Crystal record: HfNb3S8 (I-42m)

This crystal was derived from HfZr3O8 (I-42m; itself made from ZrO2 by substitution) by replacing O by S, then replacing Zr by Nb.

How was it computed?
Structure relaxed by PBE in a DFT program. Relaxed separately: the machine-learned potential PET-OMat-S.

Computing times, on virtual CPUs of a shared Intel Xeon (Granite Rapids) server
Method | k-points | One run
PBE | 7×7×7 | 2.3 min on 1 CPU
r2SCAN | 7×7×7 | 83 s on 1 CPU
PET-OMat-S | n/a | under 1 s on 1 CPU
One run is the wall time to compute the 12-atom cell from scratch, at fixed geometry with those k-points, plus any analysis of its bands, orbitals and charges, which differs between methods.

A machine-learned potential finds that this structure, once disturbed, distorts and gains at least 135 meV per atom. The density of states is a broadened average over interpolated bands, and can be 20% or more from the value at the Fermi level itself. The orbitals' densities at the program's own Fermi level add up to more than the PBE density of states. Two such values in three are over 10% too low, and some by half. The formation energy's elemental references include the S8 molecule.

What does the calculation predict?
Formation energy (eV/atom): PBE gives −0.780, PET-OMat-S gives −0.776
Volume per atom (Å³): PBE gives 19.20, PET-OMat-S gives 19.53
Density of states within 0.4 eV of E_F (states/eV per atom): PBE gives 0.75

It has no band gap in PBE, and the states at the Fermi level are mainly Nb d. The tight-binding model GFN1-xTB disagrees on the density of states within 0.4 eV of E_F, giving 1.21 states/eV per atom.

What is known of its stability?
At 0 K, PET-OMat-S finds it unstable, with imaginary vibration at the zone centre (down to 77i cm⁻¹).

Where are the atoms?
The crystal is tetragonal, I-42m (No. 121), with a = 6.084 Å, c = 12.444 Å. Its sites are S 8i (0.259, 0.259, 0.1047), 8i (0.291, 0.291, 0.3460); Nb 4d (0, 1/2, 1/4), 2a (0, 0, 0); Hf 2b (0, 0, 1/2).